Relaxed structures: Mg3YSc3

Films of Mg3YSc3 with (0001) faces were cut to different thicknesses. Each has the bulk's composition, and bare surfaces. Indices refer to the conventional cell of the ordered crystal (P63/m). The in-plane lattice was held at the bulk's, and all atoms relaxed.

Mg3YSc3 (P63/m), relaxed in PBEsol:
{"group": "P6_3/m", "cell": {"a": 8.665, "c": 5.225}, "sites": [["Mg", "6h", 0.0891, 0.4694, 0.75], ["Sc", "6h", 0.032, 0.2278, 0.25], ["Y", "2c", "1/3", "2/3", 0.25]]}

Mg3YSc3 (P63/m), relaxed in r2SCAN+D3(BJ)-ATM:
{"group": "P6_3/m", "cell": {"a": 8.751, "c": 5.233}, "sites": [["Mg", "6h", 0.0869, 0.469, 0.75], ["Sc", "6h", 0.0267, 0.2271, 0.25], ["Y", "2c", "1/3", "2/3", 0.25]]}

The (0001) surface of Mg3YSc3 (P63/m), 5.2 Å film, relaxed in r2SCAN:
14
Lattice="8.8047 0 0 -4.4023 7.6251 0 0 0 15.6127" pbc="T T F"
Y 0 5.083 6.317
Mg 5.045 0.72 6.56
Sc -0.653 1.807 6.618
Mg 2.504 2.896 6.56
Mg 5.658 4.009 6.56
Sc 3.164 6.156 6.618
Sc -2.511 7.287 6.618
Sc 6.913 0.338 8.995
Sc 1.239 1.469 8.995
Sc 5.056 5.818 8.995
Mg -1.256 3.616 9.052
Mg 1.899 4.729 9.052
Mg -0.643 6.905 9.052
Y 4.402 2.542 9.296

The (0001) surface of Mg3YSc3 (P63/m), 5.2 Å film, relaxed in PBEsol:
14
Lattice="8.6653 0 0 -4.3327 7.5044 0 0 0 15.6127" pbc="T T F"
Y 0 5.003 6.366
Mg 4.973 0.72 6.556
Sc -0.613 1.771 6.625
Mg 2.469 2.837 6.556
Mg 5.555 3.947 6.556
Sc 3.106 6.088 6.625
Sc -2.493 7.15 6.625
Sc 6.825 0.354 8.988
Sc 1.227 1.417 8.988
Sc 4.946 5.734 8.988
Mg -1.223 3.557 9.056
Mg 1.863 4.667 9.056
Mg -0.641 6.784 9.056
Y 4.333 2.501 9.247

The (0001) surface of Mg3YSc3 (P63/m), 5.2 Å film, relaxed in r2SCAN+D3(BJ)-ATM:
14
Lattice="8.7509 0 0 -4.3754 7.5785 0 0 0 15.6127" pbc="T T F"
Y 0 5.052 6.293
Mg 5.011 0.723 6.562
Sc -0.643 1.799 6.613
Mg 2.496 2.878 6.562
Mg 5.619 3.978 6.562
Sc 3.139 6.122 6.613
Sc -2.496 7.236 6.613
Sc 6.871 0.343 8.999
Sc 1.237 1.456 8.999
Sc 5.018 5.779 8.999
Mg -1.244 3.601 9.05
Mg 1.879 4.701 9.05
Mg -0.635 6.855 9.05
Y 4.375 2.526 9.32

The (0001) surface of Mg3YSc3 (P63/m), 7.8 Å film, relaxed in r2SCAN:
21
Lattice="8.8047 0 0 -4.4023 7.6251 0 0 0 18.2253" pbc="T T F"
Y 0 5.083 6.215
Mg 5.042 0.658 6.493
Mg 2.451 2.929 6.493
Mg 5.713 4.038 6.493
Sc -0.684 1.798 6.617
Sc 3.187 6.133 6.617
Sc -2.503 7.318 6.617
Sc 6.923 0.281 9.113
Sc 1.184 1.489 9.113
Y 4.402 2.542 9.113
Mg -1.197 3.671 9.113
Mg 1.822 4.753 9.113
Sc 5.1 5.855 9.113
Mg -0.625 6.827 9.113
Sc -0.684 1.798 11.608
Sc 3.187 6.133 11.608
Sc -2.503 7.318 11.608
Mg 5.042 0.658 11.732
Mg 2.451 2.929 11.732
Mg 5.713 4.038 11.732
Y 0 5.083 12.01

The (0001) surface of Mg3YSc3 (P63/m), 7.8 Å film, relaxed in PBEsol:
21
Lattice="8.6653 0 0 -4.3327 7.5044 0 0 0 18.2253" pbc="T T F"
Y 0 5.003 6.256
Mg 4.961 0.672 6.498
Mg 2.434 2.872 6.498
Mg 5.603 3.96 6.498
Sc -0.636 1.769 6.654
Sc 3.119 6.069 6.654
Sc -2.482 7.171 6.654
Sc 6.816 0.294 9.113
Sc 1.179 1.454 9.113
Y 4.333 2.501 9.113
Mg -1.178 3.614 9.113
Mg 1.792 4.677 9.113
Sc 5.002 5.756 9.113
Mg -0.614 6.717 9.113
Sc -0.636 1.769 11.571
Sc 3.119 6.069 11.571
Sc -2.482 7.171 11.571
Mg 4.961 0.672 11.727
Mg 2.434 2.872 11.727
Mg 5.603 3.96 11.727
Y 0 5.003 11.969

The (0001) surface of Mg3YSc3 (P63/m), 7.8 Å film, relaxed in r2SCAN+D3(BJ)-ATM:
21
Lattice="8.7509 0 0 -4.3754 7.5785 0 0 0 18.2253" pbc="T T F"
Y 0 5.052 6.214
Mg 5.007 0.663 6.495
Mg 2.447 2.911 6.495
Mg 5.673 4.004 6.495
Sc -0.672 1.79 6.62
Sc 3.162 6.102 6.62
Sc -2.49 7.266 6.62
Sc 6.878 0.287 9.113
Sc 1.184 1.478 9.113
Y 4.375 2.526 9.113
Mg -1.189 3.653 9.113
Mg 1.806 4.722 9.113
Sc 5.063 5.814 9.113
Mg -0.617 6.782 9.113
Sc -0.672 1.79 11.605
Sc 3.162 6.102 11.605
Sc -2.49 7.266 11.605
Mg 5.007 0.663 11.73
Mg 2.447 2.911 11.73
Mg 5.673 4.004 11.73
Y 0 5.052 12.011

The (0001) surface of Mg3YSc3 (P63/m), 10.5 Å film, relaxed in r2SCAN:
28
Lattice="8.8047 0 0 -4.4023 7.6251 0 0 0 20.838" pbc="T T F"
Y 0 5.083 6.342
Mg 5.065 0.666 6.446
Mg 2.446 2.906 6.446
Mg 5.696 4.054 6.446
Sc -0.679 1.771 6.552
Sc 3.208 6.152 6.552
Sc -2.529 7.327 6.552
Y 4.402 2.542 9.038
Sc 6.929 0.248 9.107
Sc 1.152 1.501 9.107
Mg -1.259 3.611 9.076
Mg 1.905 4.729 9.076
Sc 5.126 5.877 9.107
Mg -0.645 6.91 9.076
Sc -0.723 1.748 11.731
Sc 3.25 6.124 11.731
Sc -2.527 7.377 11.731
Mg 5.047 0.715 11.762
Mg 2.498 2.896 11.762
Mg 5.662 4.014 11.762
Y 0 5.083 11.8
Sc 6.931 0.298 14.286
Sc 1.195 1.473 14.286
Sc 5.081 5.854 14.286
Mg -1.293 3.572 14.392
Mg 1.956 4.719 14.392
Mg -0.663 6.96 14.392
Y 4.402 2.542 14.496

The (0001) surface of Mg3YSc3 (P63/m), 10.5 Å film, relaxed in PBEsol:
28
Lattice="8.6653 0 0 -4.3327 7.5044 0 0 0 20.838" pbc="T T F"
Y 0 5.003 6.376
Mg 4.988 0.675 6.467
Mg 2.423 2.847 6.467
Mg 5.586 3.982 6.467
Sc -0.637 1.746 6.619
Sc 3.139 6.08 6.619
Sc -2.502 7.183 6.619
Y 4.333 2.501 9.049
Sc 6.827 0.266 9.13
Sc 1.15 1.46 9.13
Mg -1.233 3.566 9.09
Mg 1.861 4.653 9.09
Sc 5.022 5.779 9.13
Mg -0.627 6.789 9.09
Mg 4.96 0.715 11.748
Sc -0.689 1.725 11.708
Mg 2.472 2.851 11.748
Mg 5.566 3.938 11.748
Sc 3.183 6.045 11.708
Sc -2.494 7.239 11.708
Y 0 5.003 11.789
Sc 6.835 0.321 14.219
Sc 1.194 1.425 14.219
Sc 4.97 5.758 14.219
Mg -1.254 3.522 14.371
Mg 1.909 4.658 14.371
Mg -0.656 6.829 14.371
Y 4.333 2.501 14.462

The (0001) surface of Mg3YSc3 (P63/m), 10.5 Å film, relaxed in r2SCAN+D3(BJ)-ATM:
28
Lattice="8.7509 0 0 -4.3754 7.5785 0 0 0 20.838" pbc="T T F"
Y 0 5.052 6.347
Mg 5.029 0.67 6.455
Mg 2.442 2.889 6.455
Mg 5.656 4.02 6.455
Sc -0.668 1.762 6.56
Sc 3.184 6.119 6.56
Sc -2.516 7.276 6.56
Y 4.375 2.526 9.049
Sc 6.884 0.252 9.115
Sc 1.151 1.491 9.115
Mg -1.25 3.595 9.08
Mg 1.887 4.699 9.08
Sc 5.091 5.836 9.115
Mg -0.637 6.864 9.08
Sc -0.715 1.742 11.723
Sc 3.224 6.088 11.723
Sc -2.509 7.327 11.723
Mg 5.013 0.715 11.758
Mg 2.488 2.88 11.758
Mg 5.625 3.984 11.758
Y 0 5.052 11.789
Sc 6.891 0.302 14.278
Sc 1.192 1.459 14.278
Sc 5.043 5.817 14.278
Mg -1.281 3.559 14.383
Mg 1.934 4.69 14.383
Mg -0.653 6.908 14.383
Y 4.375 2.526 14.491

The (0001) surface of Mg3YSc3 (P63/m), 13.1 Å film, relaxed in r2SCAN:
35
Lattice="8.8047 0 0 -4.4023 7.6251 0 0 0 23.4507" pbc="T T F"
Y 0 5.083 6.34
Mg 5.051 0.675 6.448
Mg 2.461 2.913 6.448
Mg 5.694 4.037 6.448
Sc -0.679 1.764 6.525
Sc 3.214 6.155 6.525
Sc -2.535 7.331 6.525
Sc 6.926 0.234 9.082
Sc 1.142 1.511 9.082
Y 4.402 2.542 9.075
Mg -1.26 3.591 9.051
Mg 1.922 4.739 9.051
Sc 5.14 5.881 9.082
Mg -0.662 6.92 9.051
Mg 5.046 0.659 11.725
Sc -0.75 1.734 11.725
Mg 2.45 2.925 11.725
Mg 5.711 4.041 11.725
Y 0 5.083 11.725
Sc 3.276 6.109 11.725
Sc -2.526 7.408 11.725
Sc 6.926 0.234 14.368
Sc 1.142 1.511 14.368
Y 4.402 2.542 14.375
Mg -1.26 3.591 14.4
Mg 1.922 4.739 14.4
Sc 5.14 5.881 14.368
Mg -0.662 6.92 14.4
Sc -0.679 1.764 16.926
Sc 3.214 6.155 16.926
Sc -2.535 7.331 16.926
Mg 5.051 0.675 17.002
Mg 2.461 2.913 17.002
Mg 5.694 4.037 17.002
Y 0 5.083 17.111

The (0001) surface of Mg3YSc3 (P63/m), 13.1 Å film, relaxed in PBEsol:
35
Lattice="8.6653 0 0 -4.3327 7.5044 0 0 0 23.4507" pbc="T T F"
Y 0 5.003 6.374
Mg 4.977 0.681 6.479
Mg 2.435 2.854 6.479
Mg 5.587 3.969 6.479
Sc -0.634 1.74 6.599
Sc 3.143 6.085 6.599
Sc -2.509 7.184 6.599
Sc 6.825 0.257 9.115
Sc 1.143 1.465 9.115
Y 4.333 2.501 9.094
Mg -1.229 3.544 9.075
Mg 1.878 4.668 9.075
Sc 5.031 5.782 9.115
Mg -0.649 6.797 9.075
Mg 4.959 0.669 11.725
Sc -0.705 1.712 11.725
Mg 2.433 2.876 11.725
Mg 5.607 3.96 11.725
Y 0 5.003 11.725
Sc 3.203 6.038 11.725
Sc -2.498 7.259 11.725
Sc 6.825 0.257 14.335
Sc 1.143 1.465 14.335
Sc 5.031 5.782 14.335
Y 4.333 2.501 14.357
Mg -1.229 3.544 14.376
Mg 1.878 4.668 14.376
Mg -0.649 6.797 14.376
Sc -0.634 1.74 16.852
Sc 3.143 6.085 16.852
Sc -2.509 7.184 16.852
Mg 4.977 0.681 16.972
Mg 2.435 2.854 16.972
Mg 5.587 3.969 16.972
Y 0 5.003 17.077

The (0001) surface of Mg3YSc3 (P63/m), 13.1 Å film, relaxed in r2SCAN+D3(BJ)-ATM:
35
Lattice="8.7509 0 0 -4.3754 7.5785 0 0 0 23.4507" pbc="T T F"
Y 0 5.052 6.35
Mg 5.015 0.68 6.464
Sc -0.668 1.754 6.538
Mg 2.457 2.896 6.464
Mg 5.655 4.003 6.464
Sc 3.19 6.123 6.538
Sc -2.523 7.28 6.538
Sc 6.881 0.237 9.097
Sc 1.14 1.501 9.097
Y 4.375 2.526 9.093
Mg -1.25 3.575 9.061
Mg 1.904 4.708 9.061
Sc 5.105 5.841 9.097
Mg -0.654 6.874 9.061
Mg 5.012 0.658 11.725
Sc -0.743 1.728 11.725
Mg 2.439 2.908 11.725
Mg 5.674 4.012 11.725
Y 0 5.052 11.725
Sc 3.251 6.071 11.725
Sc -2.508 7.358 11.725
Sc 6.881 0.237 14.354
Sc 1.14 1.501 14.354
Y 4.375 2.526 14.357
Mg -1.25 3.575 14.39
Mg 1.904 4.708 14.39
Sc 5.105 5.841 14.354
Mg -0.654 6.874 14.39
Sc -0.668 1.754 16.912
Sc 3.19 6.123 16.912
Sc -2.523 7.28 16.912
Mg 5.015 0.68 16.986
Mg 2.457 2.896 16.986
Mg 5.655 4.003 16.986
Y 0 5.052 17.1
